TiRuGa (Imma)

TiRuGa was built from ScRuGa (Imma) by replacing Sc by Ti.

How was it computed?
The geometry is from r2SCAN (our DFT code, 500 eV cutoff) under symmetry constraints. Values from PBEsol (our DFT code) follow a separate relaxation.

Computing times, on virtual CPUs of a shared AMD EPYC server
Method | k-points | One run
r2SCAN (our DFT code) | 10×10×10 | 65 s on 1 CPU
PBEsol (our DFT code) | 10×10×10 | 58 s on 1 CPU
r2SCAN-L (VASP) | 10×10×10 | not given
r2SCAN+SOC (our DFT code) | 10×10×10 | 75 s on 2 CPUs
HSE06 (our DFT code) | 8×8×8 | 80 s on 6 CPUs
One run is the wall time to compute the 6-atom cell from scratch, at fixed geometry with those k-points, plus any analysis of its bands, orbitals and charges, which differs between methods.

A machine-learned potential finds that this structure, once disturbed, distorts and gains at least 38 meV per atom. The plasma energy is the unscreened one, from the bands' slopes on the Fermi surface, which was sampled on a fine grid of its own, and not on the k-mesh. It is not the plasmon's energy, which is shifted by transitions between bands. Among metals that have been measured, Drude fits to optical data mostly come within 10% of such values for simple and noble metals. They are up to about 40% lower for transition metals and their compounds, and lower still for strongly correlated ones. The mean over directions is a root mean square. The product ρλ of resistivity and mean free path follows from the Fermi surface alone, which was sampled on a fine grid of its own, and not on the k-mesh. It assumes one mean free path λ for all electrons, and gives neither ρ nor λ by itself. The smaller it is, the less resistivity a thin film's or wire's surfaces add. As a guide to real films it is rough: among metals that have been measured, fits to resistivity against thickness match it for some, and are larger for most, at times tenfold. The mean over directions is a harmonic one.

Where are the atoms?
The crystal is orthorhombic (Imma). Its primitive cell in JSON:
{"lattice_angstrom": [[-2.5088, 2.6615, 3.3884], [2.5088, -2.6615, 3.3884], [2.5088, 2.6615, -3.3884]], "species": ["Ti", "Ti", "Ga", "Ga", "Ru", "Ru"], "fractional": [[0.8913, 0.6413, 0.25], [0.1087, 0.3587, 0.75], [0.5, 0.5, 0.5], [0.5, 0.0, 0.0], [0.0, 0.0, 0.0], [0.5, 0.0, 0.5]]}

What does the calculation predict?
Property | r2SCAN | PBEsol
Formation energy (eV/atom) | −0.420 | −0.389
Volume per atom (Å³) | 15.08 | 14.85
Drude plasma energy (mean over directions), in eV | 3.52 | 3.47
Resistivity times mean free path, ρλ (mean over directions), in 10⁻¹⁶ Ω m² | 10.6 | 10.5

It has no band gap in r2SCAN, and the states at the Fermi level are mainly Ti d and Ru d. It has none in HSE06 either.

What is known of its stability?
At 0 K, PBEsol finds it unstable, with imaginary vibration at the zone centre (down to 115i cm⁻¹).